Relaxed structures: TaNb3N4

One point defect at a time was put into TaNb3N4: N vacancy (next to 4 Nb and 2 Ta); Ta-on-Nb antisite (site 2 of 3); Nb vacancy (site 3 of 3). The perfect cell has 24 atoms. Its lattice was held, and the atoms relaxed.

TaNb3N4 (Amm2), relaxed in r2SCAN:
{"group": "Amm2", "cell": {"a": 2.95, "b": 5.759, "c": 10.21}, "sites": [["N", "4d", 0, 0.2489, 0.4179], ["N", "4e", 0.5, 0.2474, 0.6654], ["Nb", "2a", 0, 0, 0.0834], ["Nb", "2b", 0.5, 0, 0.3331], ["Nb", "2b", 0.5, 0, 0.8342], ["Ta", "2a", 0, 0, 0.5827]]}

TaNb3N4 (Amm2), relaxed in PBEsol:
{"group": "Amm2", "cell": {"a": 2.931, "b": 5.723, "c": 10.16}, "sites": [["N", "4d", 0, 0.2491, 0.4177], ["N", "4e", 0.5, 0.248, 0.6657], ["Nb", "2a", 0, 0, 0.0834], ["Nb", "2b", 0.5, 0, 0.333], ["Nb", "2b", 0.5, 0, 0.8341], ["Ta", "2a", 0, 0, 0.5828]]}

A neutral N vacancy (next to 4 Nb and 2 Ta) in TaNb3N4 (Amm2), 24-atom cell, relaxed in r2SCAN:
23
Lattice="-2.9496 -5.7593 0 2.9496 -2.8796 5.105 -2.9496 2.8796 5.105" pbc="T T T"
Nb 0.006 -0.014 0.842
N -1.482 -4.306 1.685
N -1.468 -1.458 1.691
Nb -1.483 -5.758 3.405
Nb -4.429 -2.872 3.418
Nb -1.482 -2.877 3.403
Nb 1.484 -2.882 3.42
Nb -1.472 -0.015 3.418
N -0.006 -7.188 4.28
N -2.961 -4.327 4.257
N 0.001 -4.326 4.258
N -2.951 -1.434 4.273
N 0.008 -1.436 4.28
N -2.939 1.429 4.257
Ta -2.958 -5.739 5.942
Ta 0.011 -5.744 5.939
Nb -0.008 -2.887 5.949
Nb -2.947 -2.878 5.96
Ta -2.953 0 5.958
N -1.482 -4.331 6.797
N -1.468 -1.421 6.79
N -1.474 1.424 6.795
Nb -1.467 -2.883 8.496

A neutral N vacancy (next to 4 Nb and 2 Ta) in TaNb3N4 (Amm2), 24-atom cell, relaxed in PBEsol:
23
Lattice="-2.9309 -5.7234 0 2.9309 -2.8617 5.0802 -2.9309 2.8617 5.0802" pbc="T T T"
Nb 0.003 -0.013 0.839
N -1.472 -4.282 1.68
N -1.46 -1.44 1.685
Nb -1.473 -5.721 3.386
Nb -4.4 -2.854 3.402
Nb -1.472 -2.859 3.388
Nb 1.474 -2.864 3.402
Nb -1.463 -0.014 3.398
N -2.941 -4.299 4.235
N 0.001 -4.298 4.237
N -2.932 -1.426 4.249
N -2.921 1.422 4.236
N -0.006 -7.144 4.255
N 0.007 -1.429 4.255
Ta -2.935 -5.707 5.914
Ta 0.008 -5.711 5.913
Nb -2.929 -2.861 5.931
Nb -0.005 -2.869 5.921
Ta -2.934 0 5.929
N -1.471 -4.305 6.766
N -1.46 -1.416 6.76
N -1.464 1.418 6.763
Nb -1.459 -2.865 8.455

A neutral Ta-on-Nb antisite (site 2 of 3) in TaNb3N4 (Amm2), 24-atom cell, relaxed in r2SCAN:
24
Lattice="-2.9496 -5.7593 0 2.9496 -2.8796 5.105 -2.9496 2.8796 5.105" pbc="T T T"
Ta 0 0 0.851
N -1.487 -4.312 1.682
N -1.463 -1.447 1.682
Nb -1.477 -5.76 3.404
Nb -4.421 -2.88 3.411
Nb -1.475 -2.88 3.409
Nb 1.471 -2.879 3.411
Nb -1.473 0.001 3.404
N 0 -7.199 4.28
N -2.948 -4.327 4.268
N -0.001 -4.325 4.265
N -2.949 -1.434 4.265
N -0.001 -1.433 4.268
N -2.95 1.44 4.28
Ta 0 -5.754 5.95
Ta -2.95 -0.005 5.95
Nb -2.948 -2.881 5.954
Nb -0.001 -2.878 5.954
Ta 0 0 5.951
N -1.464 -7.191 6.787
N -1.476 -4.334 6.795
N -1.474 -1.426 6.795
N -1.486 1.432 6.787
Nb -1.475 -2.88 8.507

A neutral Ta-on-Nb antisite (site 2 of 3) in TaNb3N4 (Amm2), 24-atom cell, relaxed in PBEsol:
24
Lattice="-2.9309 -5.7234 0 2.9309 -2.8617 5.0802 -2.9309 2.8617 5.0802" pbc="T T T"
Ta 0 0 0.847
N -1.475 -4.287 1.677
N -1.456 -1.436 1.677
Nb -1.467 -5.724 3.387
Nb -4.393 -2.863 3.394
Nb -1.465 -2.862 3.393
Nb 1.462 -2.861 3.394
Nb -1.464 0.001 3.387
N -2.93 -4.298 4.244
N -0.001 -4.297 4.242
N -2.93 -1.427 4.242
N -0.001 -1.425 4.244
N 0.001 -7.154 4.254
N -2.931 1.431 4.254
Ta 0 -5.718 5.922
Nb -2.929 -2.863 5.925
Nb -0.002 -2.86 5.925
Ta -2.931 -0.005 5.922
Ta 0 0 5.923
N -1.456 -7.147 6.757
N -1.466 -4.304 6.764
N -1.465 -1.42 6.764
N -1.475 1.424 6.757
Nb -1.465 -2.862 8.465

A neutral Nb vacancy (site 3 of 3) in TaNb3N4 (Amm2), 24-atom cell, relaxed in r2SCAN:
23
Lattice="-2.9496 -5.7593 0 2.9496 -2.8796 5.105 -2.9496 2.8796 5.105" pbc="T T T"
Nb -2.897 -5.755 0.874
N -1.479 -4.251 1.596
N -1.467 -1.486 1.709
Nb -1.481 -3.015 3.429
Nb -4.424 -2.88 3.422
Nb 1.481 -2.744 3.429
Nb -1.447 -0.032 3.421
N -2.947 -1.446 4.245
N -3.026 -4.283 4.316
N 0.118 -4.245 4.319
N -0.118 -1.514 4.319
Ta 0.037 -5.76 5.901
Ta -2.95 0 5.919
Ta -0.037 0 5.901
Nb -3.002 -2.884 5.979
Nb 0 -2.88 5.973
N -1.471 1.371 6.701
N -1.46 -7.178 6.779
N -1.489 -4.341 6.779
N -1.482 -1.393 6.814
Nb -1.503 -2.847 8.526
N -0.003 -1.433 9.35
N -2.873 -4.356 9.421

A neutral Nb vacancy (site 3 of 3) in TaNb3N4 (Amm2), 24-atom cell, relaxed in PBEsol:
23
Lattice="-2.9309 -5.7234 0 2.9309 -2.8617 5.0802 -2.9309 2.8617 5.0802" pbc="T T T"
Nb -2.88 -5.721 0.875
N -1.471 -4.227 1.588
N -1.46 -1.475 1.704
Nb -1.473 -2.996 3.411
Nb -4.396 -2.862 3.407
Nb 1.473 -2.728 3.411
Nb -1.436 -0.031 3.399
N -2.927 -1.44 4.223
N -3.01 -4.254 4.294
N 0.123 -4.215 4.294
N -0.123 -1.508 4.294
Ta 0.027 -5.722 5.867
Nb 0 -2.862 5.945
Ta -2.931 0 5.89
Ta -0.027 -0.001 5.867
Nb -2.982 -2.864 5.955
N -1.46 1.366 6.668
N -1.452 -7.139 6.755
N -1.479 -4.307 6.755
N -1.47 -1.386 6.784
Nb -1.495 -2.831 8.479
N -0.004 -1.422 9.303
N -2.852 -4.331 9.374
